Relaxed structures: ScNbO4

In ScNbO4, every Sc atom was replaced by Al or La. Each began in the structure of ScNbO4, and the atoms and the lattice relaxed within its symmetry.

AlNbO4 (P-4m2), held on the lattice of ScNbO4, relaxed in PBEsol (VASP):
{"group": "P-4m2", "cell": {"a": 3.482, "c": 5.159}, "sites": [["Al", "1c", 0.5, 0.5, 0.5], ["Nb", "1a", 0, 0, 0], ["O", "2g", 0, 0.5, 0.3333], ["O", "2g", 0, 0.5, 0.8391]]}
